Relaxed structures: GaB4P5

One point defect at a time was put into GaB4P5: B vacancy (site 3 of 4); Ga interstitial. The perfect cell has 40 atoms. Its lattice was held, and the atoms relaxed.

A neutral B vacancy (site 3 of 4) in GaB4P5 (R3m), 40-atom cell, relaxed in r2SCAN:
{"group": "R3m", "cell": {"a": 6.643, "c": 41.424}, "sites": [["B", "3a", 0, 0, 0.0975], ["B", "3a", 0, 0, 0.3061], ["B", "3a", 0, 0, 0.4946], ["B", "9b", 0.0023, 0.5012, 0.3058], ["B", "9b", 0.0027, 0.5014, 0.0978], ["B", "9b", 0.1668, 0.3336, 0.035], ["B", "9b", 0.167, 0.334, 0.827], ["Ga", "3a", 0, 0, 0.8975], ["Ga", "9b", 0.0002, 0.5001, 0.8987], ["P", "3a", 0, 0, 0.0502], ["P", "3a", 0, 0, 0.2589], ["P", "3a", 0, 0, 0.4475], ["P", "3a", 0, 0, 0.6545], ["P", "3a", 0, 0, 0.8417], ["P", "9b", 0.0004, 0.5002, 0.6543], ["P", "9b", 0.0007, 0.5004, 0.8426], ["P", "9b", 0.0122, 0.5061, 0.0509], ["P", "9b", 0.167, 0.334, 0.7795], ["P", "9b", 0.1681, 0.3361, 0.5918]]}

A neutral B vacancy (site 3 of 4) in GaB4P5 (R3m), 40-atom cell, relaxed in PBEsol:
{"group": "R3m", "cell": {"a": 6.588, "c": 41.442}, "sites": [["B", "3a", 0, 0, 0.0974], ["B", "3a", 0, 0, 0.3066], ["B", "3a", 0, 0, 0.4942], ["B", "9b", 0.0024, 0.5012, 0.3062], ["B", "9b", 0.0024, 0.5012, 0.0977], ["B", "9b", 0.1668, 0.3337, 0.0352], ["B", "9b", 0.1671, 0.3343, 0.8267], ["Ga", "3a", 0, 0, 0.8967], ["Ga", "9b", 0.1668, 0.3335, 0.2316], ["P", "3a", 0, 0, 0.0502], ["P", "3a", 0, 0, 0.2596], ["P", "3a", 0, 0, 0.4471], ["P", "3a", 0, 0, 0.6552], ["P", "3a", 0, 0, 0.841], ["P", "9b", 0.0004, 0.5002, 0.8421], ["P", "9b", 0.0006, 0.5003, 0.6547], ["P", "9b", 0.006, 0.503, 0.0508], ["P", "9b", 0.167, 0.3339, 0.7793], ["P", "9b", 0.1687, 0.3375, 0.5925]]}

A neutral Ga interstitial in GaB4P5 (R3m), 40-atom cell, relaxed in r2SCAN:
41
Lattice="6.6432 0 0 3.3216 5.7532 0 -3.3216 -1.9177 13.808" pbc="T T T"
P 8.459 4.798 0.015
P 6.783 1.931 0.293
P 3.437 1.958 0.26
P 5.086 4.815 0.259
Ga 7.664 5.258 2.112
Ga 6.421 0.567 2.544
Ga 7.771 2.921 2.531
Ga 3.491 2.01 2.633
Ga 5.085 4.749 2.632
P 1.761 0.997 3.782
P 3 4.116 3.753
P 5.176 1.638 4.103
P 6.232 3.463 4.103
B 1.644 1.062 5.742
B 3.273 3.957 5.745
B 4.967 1.093 5.91
B 6.601 3.92 5.909
P -0.006 0.098 6.391
P 3.3 0.105 6.384
P 1.654 2.972 6.392
P 4.925 3.003 6.52
B 0.039 0.082 8.326
B 3.342 0.081 8.33
B 1.691 2.942 8.326
B 4.979 2.972 8.425
P -1.622 -0.888 8.905
P 1.692 -0.866 8.979
P 0.036 1.991 8.951
P 3.337 1.984 8.979
B -1.592 -0.905 10.823
B 1.73 -0.89 10.907
B 0.078 1.966 10.883
B 3.378 1.964 10.907
P 1.739 1.008 11.538
P 5.061 0.985 11.457
P 3.375 3.898 11.476
P 6.741 3.895 11.458
B -1.544 0.961 13.375
B 0.137 3.874 13.376
B 3.421 3.872 13.406
B 1.784 0.981 13.491

A neutral Ga interstitial in GaB4P5 (R3m), 40-atom cell, relaxed in PBEsol:
41
Lattice="6.5879 0 0 3.294 5.7053 0 -3.294 -1.9018 13.8139" pbc="T T T"
P 8.398 4.753 0.059
P 3.417 1.94 0.26
P 6.724 1.916 0.252
P 5.05 4.768 0.26
Ga 7.499 5.272 2.181
Ga 6.371 0.587 2.462
Ga 7.699 2.886 2.463
Ga 3.473 2.104 2.646
Ga 4.934 4.637 2.646
P 1.765 0.975 3.777
P 2.877 4.137 3.813
P 5.147 1.599 4.099
P 6.21 3.441 4.099
B 1.632 1.052 5.738
B 3.257 3.917 5.761
B 4.934 1.069 5.912
B 6.562 3.889 5.912
P 0.004 0.093 6.4
P 3.275 0.104 6.39
P 1.649 2.942 6.4
P 4.894 2.973 6.508
B 0.047 0.077 8.333
B 3.322 0.077 8.337
B 1.684 2.912 8.333
B 4.948 2.941 8.42
P -1.6 -0.885 8.911
P 1.685 -0.864 8.982
P 0.041 1.971 8.952
P 3.318 1.965 8.982
B -1.57 -0.903 10.833
B 1.722 -0.89 10.913
B 0.082 1.947 10.883
B 3.359 1.945 10.913
P 1.727 0.998 11.533
P 5.027 0.978 11.462
P 3.357 3.86 11.492
P 6.688 3.855 11.462
B -1.52 0.951 13.381
B 0.143 3.833 13.381
B 3.406 3.831 13.433
B 1.769 0.973 13.48
